Relaxed structures: InGaAl2P4

One point defect at a time was put into InGaAl2P4: In-on-P antisite (next to 3 Ga and 1 In); Ga vacancy; P-on-In antisite. The perfect cell has 32 atoms. Its lattice was held, and the atoms relaxed.

A neutral In-on-P antisite (next to 3 Ga and 1 In) in InGaAl2P4 (P3m1), 32-atom cell, relaxed in PBEsol (VASP):
{"group": "P3m1", "cell": {"a": 7.843, "c": 12.935}, "sites": [["Al", "1a", 0, 0, 0.499], ["Al", "1c", "2/3", "1/3", 0.7476], ["Al", "3d", 0.1681, 0.3363, 0.7381], ["Al", "3d", 0.5018, 0.0037, 0.5031], ["Ga", "1c", "2/3", "1/3", 0.2579], ["Ga", "3d", 0.1766, 0.3533, 0.2665], ["In", "1a", 0, 0, 0.189], ["In", "1a", 0, 0, 0.9835], ["In", "3d", 0.0035, 0.5017, 0.0018], ["P", "1a", 0, 0, 0.6825], ["P", "1c", "2/3", "1/3", 0.4397], ["P", "1c", "2/3", "1/3", 0.9295], ["P", "3d", 0.0004, 0.5002, 0.1984], ["P", "3d", 0.1692, 0.3383, 0.4466], ["P", "3d", 0.1705, 0.3409, 0.9185], ["P", "3d", 0.5025, 0.005, 0.6842]]}

A neutral Ga vacancy in InGaAl2P4 (P3m1), 32-atom cell, spin-polarized, relaxed in PBEsol (VASP):
{"group": "P3m1", "cell": {"a": 7.843, "c": 12.935}, "sites": [["Al", "1b", "1/3", "2/3", 0.7412], ["Al", "1c", "2/3", "1/3", 0.4985], ["Al", "3d", 0.1686, 0.3372, 0.4954], ["Al", "3d", 0.3328, 0.1664, 0.7408], ["Ga", "3d", 0.3303, 0.1651, 0.2568], ["In", "1c", "2/3", "1/3", 0.0034], ["In", "3d", 0.1667, 0.3335, 0.0096], ["P", "1b", "1/3", "2/3", 0.4331], ["P", "1b", "1/3", "2/3", 0.9251], ["P", "1c", "2/3", "1/3", 0.1993], ["P", "1c", "2/3", "1/3", 0.6832], ["P", "3d", 0.1671, 0.3343, 0.6815], ["P", "3d", 0.1708, 0.3416, 0.2038], ["P", "3d", 0.3311, 0.1655, 0.9247], ["P", "3d", 0.3337, 0.1668, 0.4403]]}

A neutral P-on-In antisite in InGaAl2P4 (P3m1), 32-atom cell, relaxed in PBEsol (VASP):
{"group": "P3m1", "cell": {"a": 7.843, "c": 12.935}, "sites": [["Al", "1a", 0, 0, 0.4964], ["Al", "1c", "2/3", "1/3", 0.743], ["Al", "3d", 0.1659, 0.3318, 0.7401], ["Al", "3d", 0.5002, 0.0004, 0.5009], ["Ga", "1c", "2/3", "1/3", 0.2566], ["Ga", "3d", 0.1644, 0.3288, 0.2593], ["In", "3d", 0.5001, 0.0002, 0.0042], ["P", "1a", 0, 0, 0.2015], ["P", "1a", 0, 0, 0.6807], ["P", "1a", 0, 0, 0.9872], ["P", "1c", "2/3", "1/3", 0.4407], ["P", "1c", "2/3", "1/3", 0.9254], ["P", "3d", 0.0022, 0.5011, 0.2001], ["P", "3d", 0.1564, 0.3128, 0.924], ["P", "3d", 0.1678, 0.3356, 0.4427], ["P", "3d", 0.5005, 0.0009, 0.6849]]}
